TlInSn2Bi2 (Cm)

This crystal was modelled from InSnBi (P3m1) by making a 1 + 1 superlattice of In and Tl (10-10) planes, then rearranging the Tl and In atoms into a pattern of space group Cm.

How was it computed?
PBEsol: plane-wave DFT (our DFT code), gave the structure
HSE06: hybrid DFT (our DFT code), at the PBEsol geometry

Computing times, on virtual CPUs of a shared AMD EPYC server
Method | k-points | One run
PBEsol (our DFT code) | 4×4×4 | 2.4 min on 4 CPUs
TM (VASP) | 4×4×4 | not given
r2SCAN (VASP) | 4×4×4 | not given
HSE06 (our DFT code) | 4×4×4 | 8.2 min on 16 CPUs
One run is the wall time to compute the 24-atom cell from scratch, at fixed geometry with those k-points, plus any analysis of its bands, orbitals and charges, which differs between methods.

HSE06 tends to make a metal's bands too wide and its moments too large, so a GGA is often nearer to measurement. The density of states is a broadened average over interpolated bands, and can be 20% or more from the value at the Fermi level itself. The k-mesh alone can make changes of about 3% in the density of states, so its trend here is hardly resolved.

Where are the atoms?
Monoclinic, Cm (No. 8), with a = 11.772 Å, b = 13.553 Å, c = 10.342 Å, β = 124.5°
Tl 4b (0.3783, 0.1267, 0.0007), 2a (0.6316, 0, 0.0040), 2a (0.1235, 0, 0.9959)
In 4b (0.3769, 0.3748, 0.9994), 4b (0.1280, 0.2505, 0.0007)
Sn 4b (0.1347, 0.2511, 0.6758), 2a (0.1310, 0, 0.6650), 2a (0.6405, 0, 0.6810), 4b (0.3847, 0.3723, 0.6771), 4b (0.3859, 0.1255, 0.6715)
Bi 4b (0.3721, 0.3745, 0.3462), 4b (0.3711, 0.1256, 0.3449), 4b (0.1218, 0.2493, 0.3457), 2a (0.6257, 0, 0.3548), 2a (0.1172, 0, 0.3363)

What does the calculation predict?
Formation energy (eV/atom): PBEsol gives 0.026
Volume per atom (Å³): PBEsol gives 28.33
Density of states within 0.4 eV of E_F (states/eV per atom): PBEsol gives 0.48, HSE06 gives 0.42

It has no band gap in PBEsol, and the states at the Fermi level are mainly Bi p and Sn p. It has none in HSE06 either. With 5×5×5 k-points in place of 4×4×4, PBEsol gives a density of states within 0.4 eV of E_F of 0.52 states/eV per atom. r2SCAN in our DFT code has no result, as its relaxation didn't settle in 14 steps.

What is known of its stability?
At 0 K, the machine-learned potential PET-OMat-S finds no imaginary vibration at the zone centre. In PBEsol it is unstable against its elements.